Crystal record: In2Al2As3Bi (R3m)

This crystal was modelled from In2Al2As3Sb (R3m; itself made from InAs by substitution) by replacing Sb by Bi.

We optimised the atoms and lattice with plane-wave PBEsol in VASP, keeping the symmetry. For comparison we relaxed it with the machine-learned potential SevenNet-0.

Computing times, on virtual CPUs of a shared server
Method | k-points | One run
PBEsol (VASP) | 10×10×10 | 4 min on 2 CPUs
r2SCAN (VASP) | 10×10×10 | 5.3 min on 6 CPUs
SevenNet-0 | n/a | under 1 s on 1 CPU
One run is the wall time to compute the 8-atom cell from scratch, at fixed geometry with those k-points, plus any analysis of its bands, orbitals and charges, which differs between methods.

The density of states is a broadened average over interpolated bands, and can be 20% or more from the value at the Fermi level itself.

The crystal is trigonal (R3m). Its primitive cell in fractional coordinates:
a, b, c = 4.241, 4.241, 14.357 Å; α, β, γ = 98.49°, 90°, 60°
Al 0.4313 0.1373 0.706
Al 0.9396 0.1208 0.1812
As 0.9974 0.0052 0.0078
As 0.7486 0.5029 0.7543
As 0.2565 0.4869 0.2304
In 0.6859 0.6281 0.9422
In 0.1946 0.6107 0.4161
Bi 0.496 0.0081 0.5121

Property | Method and value
Formation energy (eV/atom) | PBEsol gives −0.147, SevenNet-0 gives −0.231
Volume per atom (Å³) | PBEsol gives 27.55, SevenNet-0 gives 28.35
Bulk modulus (GPa) | SevenNet-0 gives 47
Density of states at E_F (states/eV per atom) | PBEsol gives 0.12

It has no band gap in PBEsol. The tight-binding model GFN1-xTB has no result, as it failed a test of convergence.

At 0 K, SevenNet-0 finds no imaginary vibration in a supercell of 32 atoms.